Relaxed structures: GeSb2Te4

A uniaxial stress strained a sheet of GeSb2Te4 along a shortest lattice vector. Positive strain is tensile. The atoms and the rest of the lattice relaxed, so that the only stress is the imposed one.

A sheet of GeSb2Te4, -2% uniaxial strain along a shortest lattice vector, relaxed in PBEsol (GPAW):
7
Lattice="4.097 0 0 -2.0485 3.638 0 0 0 24.0113" pbc="T T F"
Te 2.048 3.569 6.498
Sb 2.048 1.159 8.231
Te 0 2.403 10.241
Sb 0 0.007 12.254
Te 2.048 1.238 14.021
Ge 0 2.477 16.069
Te 0 0.062 17.487

A sheet of GeSb2Te4, -1% uniaxial strain along a shortest lattice vector, relaxed in PBEsol (GPAW):
7
Lattice="4.1388 0 0 -2.0694 3.6294 0 0 0 24.0113" pbc="T T F"
Te 2.069 3.595 6.518
Sb 2.069 1.184 8.244
Te 0 2.408 10.247
Sb 0 0.003 12.254
Te 2.069 1.222 14.014
Ge 0 2.445 16.056
Te 0 0.03 17.468

A sheet of GeSb2Te4, +1% uniaxial strain along a shortest lattice vector, relaxed in PBEsol (GPAW):
7
Lattice="4.2224 0 0 -2.1112 3.6125 0 0 0 24.0113" pbc="T T F"
Te 0 0.033 6.557
Sb 2.111 1.229 8.27
Te 0 2.419 10.258
Sb 2.111 3.609 12.253
Te 2.111 1.192 13.997
Ge 0 2.384 16.033
Te 2.111 3.584 17.432

A sheet of GeSb2Te4, +2% uniaxial strain along a shortest lattice vector, relaxed in PBEsol (GPAW):
7
Lattice="4.2642 0 0 -2.1321 3.6031 0 0 0 24.0113" pbc="T T F"
Te 0 0.068 6.577
Sb 2.132 1.253 8.283
Te 0 2.424 10.264
Sb 2.132 3.595 12.252
Te 2.132 1.175 13.988
Ge 0 2.353 16.022
Te 2.132 3.544 17.415

A sheet of GeSb2Te4, +2% uniaxial strain along a shortest lattice vector, other dimensions held, relaxed in PBEsol (GPAW):
7
Lattice="4.2642 0 0 -2.1321 3.6205 0 0 0 24.0113" pbc="T T F"
Te 0 0.055 6.589
Sb 2.132 1.248 8.291
Te 0 2.431 10.268
Sb 2.132 3.614 12.251
Te 2.132 1.186 13.983
Ge 0 2.375 16.014
Te 2.132 3.574 17.404
